Relaxed structures: CaBi2SnO6

In CaBi2SnO6, one O atom in 18 (4-fold site) was replaced by N or Cl. All runs used one cell of 30 atoms, in which the atoms and the lattice relaxed.

CaBi2SnO6 (R3), relaxed in r2SCAN+D3(BJ)-ATM:
{"group": "R3", "cell": {"a": 5.875, "c": 14.695}, "sites": [["Bi", "3a", 0, 0, 0.2181], ["Bi", "3a", 0, 0, 0.7179], ["Ca", "3a", 0, 0, 0.9991], ["O", "9b", 0.0109, 0.4164, 0.7779], ["O", "9b", 0.0315, 0.7536, 0.6061], ["Sn", "3a", 0, 0, 0.5072]]}

N substituting for O (4-fold site) in CaBi2SnO6 (R3), 1 in 18, spin-polarized, relaxed in r2SCAN (doubtful: the cells may differ in a second way, such as a distortion that only some of them made, so their differences needn't come from the stated change):
30
Lattice="-5.9913 -0.0962 -0.0194 -2.9126 5.016 0.0634 -0.0494 -0.216 -14.931" pbc="T T T"
O -5.039 4.236 -14.074
O -7.499 3.241 -14.044
O -5.369 1.493 -13.792
Bi -3.246 1.424 -13.253
Sn -6.02 3.075 -12.564
O -3.47 -0.138 -11.722
O -4.191 2.71 -11.677
O -7.209 1.817 -11.454
Bi -0.219 0.03 -10.81
Ca -3.118 1.563 -9.98
O -5.184 0.984 -9.189
N -1.611 -0.032 -9.036
O -2.212 3.289 -8.801
Bi -6.129 3.166 -8.256
Sn -2.921 4.877 -7.536
O -6.336 1.6 -6.718
O -7.066 4.424 -6.699
O -4.002 3.64 -6.316
Bi -3.025 1.764 -5.732
Ca -5.954 3.244 -4.966
O -4.449 1.747 -4.082
O -1.966 2.71 -4.104
O -2.337 -0.029 -3.81
Bi -3.134 4.946 -3.222
Sn -2.971 1.576 -2.595
O -1.141 1.196 -1.713
O -3.37 3.378 -1.7
O -4.133 0.339 -1.455
Bi -6.026 3.476 -0.776
Ca -0.047 0.034 -0.013

N substituting for O (4-fold site) in CaBi2SnO6 (R3), 1 in 18, spin-polarized, relaxed in PBEsol:
30
Lattice="-5.8588 -0.0077 0.0028 -2.9228 5.0392 0.0106 0.0069 -0.0278 -14.8895" pbc="T T T"
O -5.2 1.9 -13.954
O -7.386 3.479 -13.986
O -4.935 4.596 -13.987
Bi -2.943 1.623 -13.201
Sn -5.862 3.328 -12.525
O -3.43 0.052 -11.617
O -1.232 1.977 -11.573
O -4.065 2.964 -11.587
Bi -0.138 -0.005 -10.744
Ca -2.986 1.68 -9.94
N -1.597 0.007 -9.016
O -5.057 1.327 -9.043
O -2.115 3.595 -8.996
Bi -5.856 3.368 -8.191
Sn -2.934 5.014 -7.56
O -6.379 1.732 -6.597
O -6.98 4.651 -6.626
O -4.097 3.64 -6.528
Bi -2.921 1.702 -5.718
Ca -5.84 3.352 -4.941
O -2.258 0.236 -4.007
O -4.462 1.813 -4.044
O -2.005 2.935 -4.045
Bi -2.931 5.029 -3.233
Sn -2.918 1.663 -2.586
O -4.145 0.324 -1.623
O -1.126 1.294 -1.643
O -3.464 3.408 -1.646
Bi -5.86 3.366 -0.766
Ca -2.923 5.037 0.005

N substituting for O (4-fold site) in CaBi2SnO6 (R3), 1 in 18, spin-polarized, relaxed in r2SCAN+D3(BJ)-ATM (doubtful: the cells may differ in a second way, such as a distortion that only some of them made, so their differences needn't come from the stated change):
30
Lattice="-5.954 -0.0907 -0.0205 -2.8988 5.0017 0.0502 -0.0528 -0.1796 -14.8372" pbc="T T T"
O -7.471 3.26 -13.96
O -5.025 4.285 -13.985
O -5.331 1.555 -13.745
Bi -3.194 1.455 -13.178
Sn -5.988 3.103 -12.485
O -3.469 -0.103 -11.633
O -4.166 2.748 -11.596
O -7.181 1.823 -11.41
Bi -0.215 0.026 -10.748
Ca -3.099 1.577 -9.914
O -5.168 1.03 -9.125
N -1.615 -0.029 -8.979
O -2.182 3.329 -8.786
Bi -6.062 3.183 -8.209
Sn -2.914 4.881 -7.496
O -6.328 1.616 -6.662
O -7.028 4.449 -6.651
O -4.001 3.618 -6.312
Bi -3 1.743 -5.709
Ca -5.92 3.246 -4.935
O -4.439 1.74 -4.058
O -1.975 2.744 -4.073
O -2.306 0.013 -3.823
Bi -3.08 4.942 -3.217
Sn -2.955 1.581 -2.575
O -1.131 1.217 -1.69
O -3.377 3.372 -1.68
O -4.121 0.319 -1.474
Bi -5.98 3.438 -0.785
Ca -0.045 0.029 -0.008

Cl substituting for O (4-fold site) in CaBi2SnO6 (R3), 1 in 18, relaxed in r2SCAN:
30
Lattice="-6.0422 0.1143 0.0284 -3.1227 5.1406 -0.0181 0.0843 0.1062 -15.492" pbc="T T T"
O -7.549 3.847 -14.76
O -5.435 2.261 -14.712
O -5.057 4.948 -14.577
Bi -2.888 1.719 -13.893
Sn -6.066 3.604 -13.219
O -1.395 2.248 -12.377
O -3.44 0.244 -12.34
O -4.379 3.172 -12.151
Bi -3.472 5.083 -11.215
Ca -3.25 1.768 -10.683
O -5.032 1.105 -9.398
O -3.366 3.752 -9.428
Cl -1.931 1.149 -8.457
Bi -5.547 3.193 -8.336
Sn -8.724 5.059 -7.836
O -7.167 4.17 -6.988
O -5.467 1.674 -6.753
O -4.101 3.936 -6.749
Bi -3.198 1.959 -5.729
Ca -6.075 3.586 -5.061
O -2.483 0.401 -4.071
O -4.578 2.168 -4.098
O -2.078 3.144 -4.112
Bi -9.124 5.26 -3.246
Sn -3.022 1.809 -2.656
O -3.523 3.594 -1.767
O -4.408 0.6 -1.748
O -1.25 1.41 -1.668
Bi -6.188 3.434 -0.839
Ca -3.114 5.121 -0.04

Cl substituting for O (4-fold site) in CaBi2SnO6 (R3), 1 in 18, relaxed in PBEsol:
30
Lattice="-5.8977 0.0598 -0.0495 -3.0015 5.1614 -0.0139 -0.1188 -0.0273 -15.4473" pbc="T T T"
O -5.481 2.16 -14.688
O -7.66 3.725 -14.731
O -5.2 4.842 -14.651
Bi -3.125 1.795 -13.879
Sn -6.134 3.548 -13.213
O -3.706 0.169 -12.341
O -1.561 2.218 -12.266
O -4.376 3.06 -12.239
Bi -3.158 4.874 -11.227
Ca -3.151 1.641 -10.698
O -4.953 0.854 -9.486
O -3.345 3.573 -9.402
Cl -2.01 0.883 -8.449
Bi -5.497 2.956 -8.37
Sn -8.579 4.865 -7.894
O -7.137 3.805 -7.006
O -5.345 1.433 -6.817
O -4.12 3.801 -6.72
Bi -3.056 1.961 -5.754
Ca -5.909 3.614 -5.064
O -4.525 2.101 -4.124
O -2.046 3.12 -4.127
O -2.36 0.365 -4.048
Bi -5.952 0.166 -3.294
Sn -2.978 1.848 -2.658
O -4.268 0.557 -1.73
O -1.186 1.424 -1.717
O -3.514 3.63 -1.743
Bi -5.985 3.593 -0.872
Ca -5.926 0.174 -0.083

Cl substituting for O (4-fold site) in CaBi2SnO6 (R3), 1 in 18, relaxed in r2SCAN+D3(BJ)-ATM:
30
Lattice="-6.0052 0.1031 0.0158 -3.0943 5.1273 -0.0137 0.0515 0.0735 -15.4012" pbc="T T T"
O -7.544 3.794 -14.676
O -5.422 2.221 -14.625
O -5.07 4.901 -14.51
Bi -2.929 1.708 -13.827
Sn -6.067 3.567 -13.141
O -3.482 0.217 -12.274
O -1.42 2.213 -12.289
O -4.37 3.133 -12.094
Bi -3.435 5.042 -11.168
Ca -3.225 1.739 -10.631
O -5.015 1.07 -9.367
O -3.348 3.714 -9.374
Cl -1.936 1.114 -8.407
Bi -5.527 3.155 -8.307
Sn -8.683 5.018 -7.799
O -7.139 4.114 -6.951
O -5.444 1.64 -6.722
O -4.092 3.903 -6.7
Bi -3.166 1.942 -5.703
Ca -6.028 3.563 -5.036
O -4.555 2.137 -4.07
O -2.063 3.117 -4.088
O -2.448 0.377 -4.036
Bi -5.982 0.119 -3.225
Sn -3.003 1.798 -2.632
O -4.371 0.577 -1.724
O -1.227 1.399 -1.661
O -3.512 3.578 -1.744
Bi -6.134 3.445 -0.848
Ca -9.095 5.228 -0.016
